Relaxed structures: YbRu2Ge2

Films of YbRu2Ge2 with (100) faces were cut to different thicknesses. Each has the bulk's composition, and bare surfaces. The in-plane lattice was held at the bulk's, and all atoms relaxed.

The (100) surface of YbRu2Ge2 (I4/mmm), 4.2 Å film, relaxed in r2SCAN:
10
Lattice="9.8852 0 0 0 4.2323 0 0 0 15.093" pbc="T T F"
Ge 1.318 2.116 6.121
Ge 8.567 2.116 6.121
Ru 2.475 0 6.8
Ru 7.41 0 6.8
Yb 4.943 2.116 6.913
Yb 0 0 8.18
Ru 2.468 2.116 8.293
Ru 7.417 2.116 8.293
Ge 3.624 0 8.972
Ge 6.261 0 8.972

The (100) surface of YbRu2Ge2 (I4/mmm), 4.2 Å film, relaxed in PBEsol:
10
Lattice="9.9104 0 0 0 4.1856 0 0 0 15.093" pbc="T T F"
Ge 1.307 2.093 6.107
Ge 8.603 2.093 6.107
Ru 2.487 0 6.812
Ru 7.424 0 6.812
Yb 4.955 2.093 6.928
Yb 0 0 8.165
Ru 2.469 2.093 8.281
Ru 7.442 2.093 8.281
Ge 3.648 0 8.986
Ge 6.263 0 8.986

The (100) surface of YbRu2Ge2 (I4/mmm), 6.3 Å film, relaxed in r2SCAN:
15
Lattice="9.8852 0 0 0 4.2323 0 0 0 17.1859" pbc="T T F"
Ge 1.329 2.116 6.419
Ge 8.556 2.116 6.419
Ru 2.464 0 6.556
Ru 7.421 0 6.556
Yb 4.943 2.116 6.597
Yb 0 0 8.593
Ge 3.671 0 8.593
Ge 6.214 0 8.593
Ru 2.451 2.116 8.593
Ru 7.434 2.116 8.593
Ru 2.464 0 10.63
Ru 7.421 0 10.63
Yb 4.943 2.116 10.589
Ge 1.329 2.116 10.767
Ge 8.556 2.116 10.767

The (100) surface of YbRu2Ge2 (I4/mmm), 6.3 Å film, relaxed in PBEsol:
15
Lattice="9.9104 0 0 0 4.1856 0 0 0 17.1859" pbc="T T F"
Ge 1.314 2.093 6.425
Ge 8.597 2.093 6.425
Ru 2.482 0 6.575
Ru 7.428 0 6.575
Yb 4.955 2.093 6.607
Yb 0 0 8.593
Ge 3.706 0 8.593
Ge 6.205 0 8.593
Ru 2.449 2.093 8.593
Ru 7.461 2.093 8.593
Ru 2.482 0 10.611
Ru 7.428 0 10.611
Yb 4.955 2.093 10.579
Ge 1.314 2.093 10.761
Ge 8.597 2.093 10.761

The (100) surface of YbRu2Ge2 (I4/mmm), 8.4 Å film, relaxed in r2SCAN:
20
Lattice="9.8852 0 0 0 4.2323 0 0 0 19.2789" pbc="T T F"
Ge 1.37 2.116 6.379
Ge 8.515 2.116 6.379
Ru 2.5 0 6.544
Ru 7.385 0 6.544
Yb 4.943 2.116 6.611
Yb 0 0 8.455
Ge 3.662 0 8.633
Ge 6.223 0 8.633
Ru 2.474 2.116 8.559
Ru 7.411 2.116 8.559
Ge 1.28 2.116 10.646
Ge 8.605 2.116 10.646
Ru 2.468 0 10.72
Ru 7.417 0 10.72
Yb 4.943 2.116 10.824
Yb 0 0 12.668
Ru 2.442 2.116 12.735
Ru 7.443 2.116 12.735
Ge 3.572 0 12.9
Ge 6.313 0 12.9

The (100) surface of YbRu2Ge2 (I4/mmm), 8.4 Å film, relaxed in PBEsol:
20
Lattice="9.9104 0 0 0 4.1856 0 0 0 19.2789" pbc="T T F"
Ge 1.352 2.093 6.392
Ge 8.559 2.093 6.392
Ru 2.524 0 6.579
Ru 7.386 0 6.579
Yb 4.955 2.093 6.635
Yb 0 0 8.462
Ru 2.48 2.093 8.561
Ru 7.431 2.093 8.561
Ge 3.697 0 8.658
Ge 6.213 0 8.658
Ge 1.258 2.093 10.621
Ge 8.652 2.093 10.621
Ru 2.475 0 10.718
Ru 7.435 0 10.718
Yb 4.955 2.093 10.817
Yb 0 0 12.644
Ru 2.431 2.093 12.7
Ru 7.48 2.093 12.7
Ge 3.603 0 12.887
Ge 6.307 0 12.887

The (100) surface of YbRu2Ge2 (I4/mmm), 10.5 Å film, relaxed in r2SCAN:
25
Lattice="9.8852 0 0 0 4.2323 0 0 0 21.3719" pbc="T T F"
Ge 1.372 2.116 6.374
Ge 8.513 2.116 6.374
Ru 2.497 0 6.536
Ru 7.389 0 6.536
Yb 4.943 2.116 6.597
Yb 0 0 8.462
Ge 3.654 0 8.623
Ge 6.231 0 8.623
Ru 2.458 2.116 8.562
Ru 7.428 2.116 8.562
Ru 2.429 0 10.686
Ru 7.456 0 10.686
Ge 1.275 2.116 10.686
Yb 4.943 2.116 10.686
Ge 8.61 2.116 10.686
Ge 3.654 0 12.749
Ge 6.231 0 12.749
Ru 2.458 2.116 12.81
Ru 7.428 2.116 12.81
Yb 0 0 12.91
Ru 2.497 0 14.836
Ru 7.389 0 14.836
Yb 4.943 2.116 14.775
Ge 1.372 2.116 14.998
Ge 8.513 2.116 14.998

The (100) surface of YbRu2Ge2 (I4/mmm), 10.5 Å film, relaxed in PBEsol:
25
Lattice="9.9104 0 0 0 4.1856 0 0 0 21.3719" pbc="T T F"
Ge 1.357 2.093 6.404
Ge 8.554 2.093 6.404
Ru 2.52 0 6.578
Ru 7.39 0 6.578
Yb 4.955 2.093 6.636
Yb 0 0 8.483
Ru 2.459 2.093 8.584
Ru 7.451 2.093 8.584
Ge 3.69 0 8.653
Ge 6.221 0 8.653
Ru 2.431 0 10.686
Ru 7.479 0 10.686
Ge 1.255 2.093 10.686
Yb 4.955 2.093 10.686
Ge 8.656 2.093 10.686
Ge 3.69 0 12.719
Ge 6.221 0 12.719
Ru 2.459 2.093 12.788
Ru 7.451 2.093 12.788
Yb 0 0 12.889
Yb 4.955 2.093 14.736
Ru 2.52 0 14.794
Ru 7.39 0 14.794
Ge 1.357 2.093 14.968
Ge 8.554 2.093 14.968
